Crystal record: Ba3La (P4/mmm)

This crystal was modelled from Ba3Sr (P4/mmm) by replacing Sr by La.

Method
r2SCAN: meta-GGA DFT (our DFT code), gave the structure
PBEsol: plane-wave DFT (our DFT code), relaxed for itself

Computing times, on virtual CPUs of a shared Intel Xeon server
Method | k-points | One run
r2SCAN (our DFT code) | 8×8×4 | 51 s on 1 CPU
PBEsol (our DFT code) | 8×8×4 | 41 s on 1 CPU
TPSS (Quantum ESPRESSO) | 8×8×4 | not given
HSE06 (our DFT code) | 7×7×3 | 72 s on 2 CPUs
One run is the wall time to compute the 4-atom cell from scratch, at fixed geometry with those k-points, plus any analysis of its bands, orbitals and charges, which differs between methods.

A machine-learned potential finds that this structure, once disturbed, distorts and gains at least 20 meV per atom. The plasma energy is the unscreened one, from the bands' slopes on the Fermi surface, which was sampled on a fine grid of its own, and not on the k-mesh. It is not the plasmon's energy, which is shifted by transitions between bands. Among metals that have been measured, Drude fits to optical data mostly come within 10% of such values for simple and noble metals. They are up to about 40% lower for transition metals and their compounds, and lower still for strongly correlated ones. The mean over directions is a root mean square. The product ρλ of resistivity and mean free path follows from the Fermi surface alone, which was sampled on a fine grid of its own, and not on the k-mesh. It assumes one mean free path λ for all electrons, and gives neither ρ nor λ by itself. The smaller it is, the less resistivity a thin film's or wire's surfaces add. As a guide to real films it is rough: among metals that have been measured, fits to resistivity against thickness match it for some, and are larger for most, at times tenfold. The mean over directions is a harmonic one.

Structure
The crystal is tetragonal (P4/mmm). Its primitive cell in fractional coordinates:
a, b, c = 4.69, 4.69, 10.199 Å; α, β, γ = 90°, 90°, 90°
La 0 0 0.5
Ba 0 0 0
Ba 0.5 0.5 0.2786
Ba 0.5 0.5 0.7214

Stability
At 0 K, PBEsol finds no imaginary vibration at the zone centre, though the machine-learned potential PET-MAD-S 1.6 finds a vibration that is very soft or unstable. In r2SCAN it is unstable against its elements.

Properties
Property | Method and value
Formation energy (eV/atom) | r2SCAN gives 0.129, PBEsol gives 0.139
Volume per atom (Å³) | r2SCAN gives 56.09, PBEsol gives 50.01
Drude plasma energy (mean over directions), in eV | PBEsol gives 2.78
Resistivity times mean free path, ρλ (mean over directions), in 10⁻¹⁶ Ω m² | PBEsol gives 24.6

It has no band gap in r2SCAN, and the states at the Fermi level are mainly Ba d and La d. It has none in HSE06 either. r2SCAN-L in the program VASP has no result, as it failed a test of convergence.